Relaxed structures: Na2FeO4

One point defect at a time was put into Na2FeO4: O vacancy (4-fold site); Na vacancy (6-fold site). The perfect cell has 28 atoms. Its lattice was held, and the atoms relaxed.

Na2FeO4 (Cmcm), spin-polarized, relaxed in PBE:
{"group": "Cmcm", "cell": {"a": 5.903, "b": 9.348, "c": 7.211}, "sites": [["Fe", "4c", 0, 0.1471, 0.25], ["Na", "4b", 0, 0.5, 0], ["Na", "4c", 0, 0.181, 0.75], ["O", "8f", 0, 0.2495, 0.0646], ["O", "8g", 0.229, 0.0429, 0.25]]}

A neutral O vacancy (4-fold site) in Na2FeO4 (Cmcm), 28-atom cell, spin-polarized, relaxed in PBE:
27
Lattice="5.903 0 0 -2.9515 -4.6739 -7.2113 2.9515 4.6739 -7.2113" pbc="T T T"
O 4.551 0.294 -12.62
Na 3.192 0.027 -10.695
O 3.156 2.376 -10.417
O -0.176 -2.378 -10.27
O 1.444 -0.461 -9.14
Fe 3.018 3.286 -9.054
Na 3.117 -2.996 -9.047
Fe 0.067 -1.388 -8.975
Na 6.069 1.678 -8.981
O 4.668 -0.353 -8.854
O 2.776 2.296 -7.759
O 0.204 -2.298 -7.612
Na 2.854 -0.091 -7.214
O 3.253 -2.439 -6.796
O 5.801 2.42 -6.739
Fe 2.664 -3.095 -5.409
Na -0.46 -1.628 -5.409
O 1.16 0.438 -5.409
O 4.336 0.554 -5.409
Fe 5.741 1.454 -5.409
Na 2.641 2.797 -5.409
O 5.801 2.42 -4.078
O 3.253 -2.439 -4.021
Na 2.854 -0.091 -3.603
O 4.668 -0.353 -1.963
O 1.444 -0.461 -1.677
Na 3.192 0.027 -0.122

A neutral Na vacancy (6-fold site) in Na2FeO4 (Cmcm), 28-atom cell, spin-polarized, relaxed in PBE:
{"group": "P-1", "cell": {"a": 5.903, "b": 9.086, "c": 9.086, "alpha": 61.91, "beta": 71.04, "gamma": 71.04}, "sites": [["Fe", "2i", 0.1485, 0.496, 0.2311], ["Fe", "2i", 0.3774, 0.9749, 0.2929], ["Na", "1h", 0.5, 0.5, 0.5], ["Na", "2i", 0.1058, 0.1819, 0.6008], ["Na", "2i", 0.221, 0.7359, 0.77], ["Na", "2i", 0.4667, 0.2624, 0.9472], ["O", "2i", 0.0926, 0.6969, 0.197], ["O", "2i", 0.0961, 0.5883, 0.6551], ["O", "2i", 0.1725, 0.0857, 0.1728], ["O", "2i", 0.2396, 0.482, 0.0461], ["O", "2i", 0.2613, 0.9694, 0.4842], ["O", "2i", 0.3676, 0.3921, 0.3426], ["O", "2i", 0.382, 0.9356, 0.7947], ["O", "2i", 0.4633, 0.7803, 0.3002]]}
